Relaxed structures: HfNbC2

The Nb and Hf atoms of HfNbC2 were arranged in different patterns on the sites that they share. All patterns used one cell of 16 atoms with 8 of these sites, and the atoms and the lattice relaxed.

HfNbC2 (Pmmm), relaxed in PBE (VASP):
{"group": "Pmmm", "cell": {"a": 3.226, "b": 3.23, "c": 4.549}, "sites": [["C", "1c", 0, 0, 0.5], ["C", "1f", 0.5, 0.5, 0], ["Hf", "1h", 0.5, 0.5, 0.5], ["Nb", "1a", 0, 0, 0]]}
